Crystal record: Pt4S3Se5 (Cm)

The starting structure is that of PtSe2 (P-3m1), with 3/8 of the Se replaced by S in one ordered arrangement.

How was it computed?
VASP relaxed the cell in HSE06+D3, with PBE PAW potentials (S, Se, Pt), a 450 eV cutoff, Gaussian smearing of 0.1 eV, 25% exact exchange screened at 0.2 1/Å, Pulay mixing, and energies, forces and stresses corrected to twice the k-points along each axis by r2SCAN's change. A copy was also relaxed with r2SCAN+D3(BJ) (our DFT code) and r2SCAN+D3(BJ)-ATM (our DFT code).

Computing times, on virtual CPUs of a shared AMD EPYC server
Method | k-points | One run
HSE06+D3 (VASP) | 4×4×4 | not given
r2SCAN+D3(BJ) (our DFT code) | 9×9×9 | 3.1 min on 6 CPUs
r2SCAN+D3(BJ)-ATM (our DFT code) | 9×9×9 | 1.9 min on 4 CPUs
mTASK (VASP) | 9×9×9 | not given
HISS (our DFT code) | 4×4×4 | 2 min on 4 CPUs
One run is the wall time to compute the 12-atom cell from scratch, at fixed geometry with those k-points, plus any analysis of its bands, orbitals and charges, which differs between methods. Semilocal runs correct the energies, forces and stresses of HSE06+D3 (VASP) and HISS (our DFT code) for a coarse k-mesh, and a single run's time leaves them out.

Spin-orbit coupling is left out of the properties listed below, though the crystal holds Pt. The formation energy's elemental references include the S8 molecule. HSE06+D3 (VASP): In tests on layered crystals, this functional mostly had a layer's own lattice within 1%, but put the layers 2 to 3% too far apart. The HSE06+D3 k-mesh is coarse, which can put its gap about 0.1 eV off.

Where are the atoms?
data_Pt4S3Se5
_symmetry_space_group_name_H-M 'Cm'
_symmetry_Int_Tables_number 8
_cell_length_a 12.124
_cell_length_b 3.646
_cell_length_c 12.139
_cell_angle_alpha 90
_cell_angle_beta 117.26
_cell_angle_gamma 90
loop_
_atom_site_label
_atom_site_fract_x
_atom_site_fract_y
_atom_site_fract_z
S1 0.7759 0 0.8915
S2 0.5229 0 0.1384
S3 0.0278 0 0.6446
Se1 0.4795 0 0.8549
Se2 0.228 0 0.1031
Se3 0.2671 0 0.3975
Se4 0.9747 0 0.3572
Se5 0.7303 0 0.6069
Pt1 0.9986 0 0.9999
Pt2 0.7448 0 0.2486
Pt3 0.5 0 0.5051
Pt4 0.2503 0 0.7523

What does the calculation predict?
Property | HSE06+D3 | r2SCAN+D3(BJ) | r2SCAN+D3(BJ)-ATM
Band gap (eV) | 0.44 | 0.14 | 0.32
Formation energy (eV/atom) | n/a | −0.464 | −0.474
Volume per atom (Å³) | 19.88 | 20.11 | 20.57

In HSE06+D3 the valence edge is mainly Se p and S p. The hybrid HISS in our DFT code disagrees on the band gap, giving 0.68 eV.